Relaxed structures: Ga4AsSb3

The As and Sb atoms of Ga4AsSb3 were arranged in different patterns on the sites that they share. All patterns used one cell of 16 atoms with 8 of these sites, and the atoms and the lattice relaxed.

Ga4AsSb3 (Pmm2), relaxed in PBE (VASP):
{"group": "Pmm2", "cell": {"a": 4.313, "b": 8.646, "c": 6.088}, "sites": [["As", "1c", 0.5, 0, 0.2508], ["Ga", "1a", 0, 0, 0.024], ["Ga", "1b", 0, 0.5, 0.9916], ["Ga", "2h", 0.5, 0.2366, 0.4912], ["Sb", "1d", 0.5, 0.5, 0.2503], ["Sb", "2g", 0, 0.2428, 0.7504]]}

Ga4AsSb3 (Fmm2), relaxed in r2SCAN (VASP):
{"group": "Fmm2", "cell": {"a": 8.515, "b": 8.522, "c": 12.005}, "sites": [["As", "4a", 0, 0, 0.8751], ["Ga", "8c", 0, 0.2371, 0.7544], ["Ga", "8d", 0.2374, 0, 0.9956], ["Sb", "4a", 0, 0, 0.3749], ["Sb", "8b", 0.25, 0.25, 0.125]]}

Ga4AsSb3 (Fmm2), relaxed in PBE (VASP):
{"group": "Fmm2", "cell": {"a": 8.634, "b": 8.644, "c": 12.158}, "sites": [["As", "4a", 0, 0, 0.875], ["Ga", "8c", 0, 0.2376, 0.7543], ["Ga", "8d", 0.2375, 0, 0.9957], ["Sb", "4a", 0, 0, 0.375], ["Sb", "8b", 0.25, 0.25, 0.125]]}

Ga4AsSb3 (Fmm2), Amm2 order with 50% unlike pairs, relaxed in r2SCAN (VASP):
{"group": "Fmm2", "cell": {"a": 8.512, "b": 8.519, "c": 11.999}, "sites": [["As", "4a", 0, 0, 0.1251], ["Ga", "8c", 0, 0.2371, 0.0044], ["Ga", "8d", 0.2373, 0, 0.2456], ["Sb", "4a", 0, 0, 0.6249], ["Sb", "8b", 0.25, 0.25, 0.375]]}

Ga4AsSb3 (Fmm2), Amm2 order with 50% unlike pairs, relaxed in PBE (VASP):
{"group": "Fmm2", "cell": {"a": 8.634, "b": 8.644, "c": 12.158}, "sites": [["As", "4a", 0, 0, 0.125], ["Ga", "8c", 0, 0.2376, 0.0043], ["Ga", "8d", 0.2375, 0, 0.2457], ["Sb", "4a", 0, 0, 0.625], ["Sb", "8b", 0.25, 0.25, 0.375]]}

Ga4AsSb3 (Amm2), Amm2 order with 42% unlike pairs, relaxed in r2SCAN (VASP):
{"group": "Amm2", "cell": {"a": 4.262, "b": 8.523, "c": 12.038}, "sites": [["As", "2a", 0, 0, 0.1249], ["Ga", "2b", 0.5, 0, 0.0085], ["Ga", "2b", 0.5, 0, 0.4999], ["Ga", "4d", 0, 0.2394, 0.2455], ["Sb", "2a", 0, 0, 0.6258], ["Sb", "4e", 0.5, 0.2496, 0.3749]]}

Ga4AsSb3 (Amm2), Amm2 order with 42% unlike pairs, relaxed in PBE (VASP):
{"group": "Amm2", "cell": {"a": 4.319, "b": 8.637, "c": 12.191}, "sites": [["As", "2a", 0, 0, 0.125], ["Ga", "2b", 0.5, 0, 0.0083], ["Ga", "2b", 0.5, 0, 0.4999], ["Ga", "4d", 0, 0.2396, 0.2456], ["Sb", "2a", 0, 0, 0.6258], ["Sb", "4e", 0.5, 0.2496, 0.3749]]}
